Relaxed structures: SbSI

In SbSI, one I atom in 8 was replaced by Se or Te. All runs used one cell of 24 atoms, in which the atoms and the lattice relaxed.

Se substituting for I in SbSI (Pnma), 1 in 8, spin-polarized, relaxed in PBE+D3(BJ) (VASP):
24
Lattice="0 0 -8.0676 8.4025 0.018 0 -0.022 -10.0153 4.0338" pbc="T T T"
I 4.3 -1.676 -7.01
Sb 7.355 -1.341 -5.115
I 8.321 -6.627 -5.016
S 5.531 -4.497 -5.01
Sb 3.125 -3.758 -4.997
S 1.326 -0.521 -5.032
S 7.033 -9.492 -2.977
Sb 1.026 -8.775 -2.977
Sb 5.283 -6.24 -2.977
S 2.885 -5.493 -2.977
I 0.099 -3.323 -2.977
I 4.253 -1.693 -2.977
I 4.098 -8.307 -0.973
Sb 3.125 -3.758 -0.956
I 8.321 -6.627 -0.938
S 5.531 -4.497 -0.943
S 1.326 -0.521 -0.921
Sb 7.355 -1.341 -0.838
S 7.007 -9.568 1.057
Sb 0.919 -8.837 1.057
Sb 5.251 -6.268 1.057
S 2.856 -5.502 1.057
Se 0.142 -3.001 1.057
I 4.098 -8.307 3.087

Te substituting for I in SbSI (Pnma), 1 in 8, spin-polarized, relaxed in PBE+D3(BJ) (VASP):
24
Lattice="0 0 -8.1106 8.4324 -0.0272 0 0.0327 -10 4.0553" pbc="T T T"
I 4.299 -1.696 -7.048
Sb 7.333 -1.332 -5.09
S 1.298 -0.517 -5.064
I 8.402 -6.648 -5.037
S 5.586 -4.518 -5.04
Sb 3.173 -3.794 -5.03
S 7.106 -9.512 -2.993
Sb 1.069 -8.769 -2.993
Sb 5.335 -6.262 -2.993
S 2.936 -5.519 -2.993
I 0.087 -3.274 -2.993
I 4.253 -1.709 -2.993
I 4.176 -8.32 -0.978
Sb 3.173 -3.794 -0.955
I 8.402 -6.648 -0.948
S 5.586 -4.518 -0.945
Sb 7.333 -1.332 -0.895
S 1.298 -0.517 -0.921
S 7.099 -9.543 1.063
Sb 0.995 -8.79 1.063
Sb 5.327 -6.286 1.063
S 2.93 -5.535 1.063
Te 0.21 -3.175 1.063
I 4.176 -8.32 3.104
